SrIrNiBiSb (P4/nmm)

This crystal was modelled from SrRhNiSb2 (P4/nmm) by making a 1 + 1 superlattice of Sb and Bi (110) planes (on the ordered crystal's own axes), then replacing Rh by Ir.

r2SCAN: meta-GGA DFT (VASP), gave the structure
PBEsol: plane-wave DFT (VASP), relaxed for itself
PET-OMat-S: machine-learned potential, relaxed for itself
SG4: plane-wave DFT (VASP), at the r2SCAN geometry

Computing times, on virtual CPUs of a shared Intel Xeon server
Method | k-points | One run
r2SCAN (VASP) | 8×8×3 | not given
PBEsol (VASP) | 8×8×3 | not given
SG4 (VASP) | 8×8×3 | not given
SCAN (VASP) | 8×8×3 | not given
PET-OMat-S | n/a | under 1 s on 1 CPU
PBEsol+DMFT (w2dynamics) | 8×8×4 | 11 min on 8 CPUs
One run is the wall time to compute the 10-atom cell from scratch, at fixed geometry with those k-points, plus any analysis of its bands, orbitals and charges, which differs between methods. DMFT's k-points and times are for primitive cells, which can have fewer atoms, and one run covers its bands and all the iterations of its loop.

The properties listed below are for a state with no moment on Ni. Optical values are for the mean permittivity over polarisations, from direct transitions, broadened by 0.1 eV or more, and lack excitons, local fields and phonons. They have a k-mesh of their own (12×12×4), which can leave them a few per cent off. Free electrons have Gaussian fillings of 0.2 eV here, and an assumed damping of 0.1 eV. In tests on known metals, the reflectance of orange or red light was typically 5 points off, but up to 30 in coloured ones such as copper and gold. In tests on known crystals, the index and extinction at 193 nm were typically 0.1 off, and at times 0.6. SG4 is a GGA for solids, built on the semiclassical atom's expansion to fourth order. The density of states is a broadened average over interpolated bands, and can be 20% or more from the value at the Fermi level itself.

The crystal is tetragonal (P4/nmm). Its primitive cell in extended XYZ format, in Å:
10
Lattice="4.5414 0 0 0 0 -4.5414 0 10.6751 0" pbc="T T T"
Ni 0 6.763 -2.271
Ni 2.271 3.912 0
Sr 0 2.571 -2.271
Sr 2.271 8.104 0
Ir 0 0 0
Ir 2.271 0 -2.271
Bi 0 5.338 0
Bi 2.271 5.338 -2.271
Sb 0 9.238 -2.271
Sb 2.271 1.437 0

At 0 K, PET-OMat-S finds no imaginary vibration in a supercell of 40 atoms.

Property | r2SCAN | PBEsol | PET-OMat-S | SG4
Formation energy (eV/atom) | −0.454 | −0.412 | −0.391 | n/a
Volume per atom (Å³) | 22.02 | 21.54 | 22.41 | n/a
Reflectance at 589 nm (%) | 44.2 | 43.6 | n/a | 42.5
Refractive index at 589 nm | 2.23 | 2.37 | n/a | 2.38
Extinction coefficient at 193 nm | 2.02 | 2.20 | n/a | 2.22
Bulk modulus (GPa) | n/a | n/a | 80 | n/a
Density of states at E_F (states/eV per atom) | 0.69 | 0.70 | n/a | 0.73

It has no band gap in r2SCAN, and the states at the Fermi level are mainly Ir d and Ni d. Dynamical mean-field theory (PBEsol+DMFT in w2dynamics; U = 8.5 eV and J = 0.93 eV on Ni d; a static U of 2 eV on Sb p) describes the paramagnet at 600 K. Such results depend on U and J, and some true Mott insulators stay metals. The paramagnet is a Fermi liquid. It has a mass enhancement of 1.1 and no large unscreened d moment.